Relaxed structures: HfZrGe2O8

A uniaxial stress strained HfZrGe2O8 along [110]. Positive strain is tensile. The atoms and the rest of the lattice relaxed, so that the only stress is the imposed one.

HfZrGe2O8 (I-4), -1.5% uniaxial strain along [110], relaxed in PBE (VASP):
{"group": "C2", "cell": {"a": 6.827, "b": 10.682, "c": 4.87, "beta": 134.26}, "sites": [["Ge", "2a", 0, 0.997, 0], ["Ge", "2b", 0, 0.753, 0.5], ["Hf", "2a", 0, 0.5007, 0], ["O", "4c", 0.1715, 0.6677, 0.4027], ["O", "4c", 0.1745, 0.0811, 0.9061], ["O", "4c", 0.2318, 0.3327, 0.056], ["O", "4c", 0.2319, 0.4186, 0.5532], ["Zr", "2b", 0, 0.2492, 0.5]]}

HfZrGe2O8 (I-4), -1.5% uniaxial strain along [110], other dimensions held, relaxed in PBE (VASP):
{"group": "C2", "cell": {"a": 6.827, "b": 10.643, "c": 4.864, "beta": 134.57}, "sites": [["Ge", "2a", 0, 0.752, 0], ["Ge", "2b", 0, 0.998, 0.5], ["Hf", "2b", 0, 0.5004, 0.5], ["O", "4c", 0.1722, 0.6672, 0.9038], ["O", "4c", 0.1752, 0.0816, 0.4071], ["O", "4c", 0.2318, 0.3331, 0.5567], ["O", "4c", 0.232, 0.4182, 0.054], ["Zr", "2a", 0, 0.2495, 0]]}
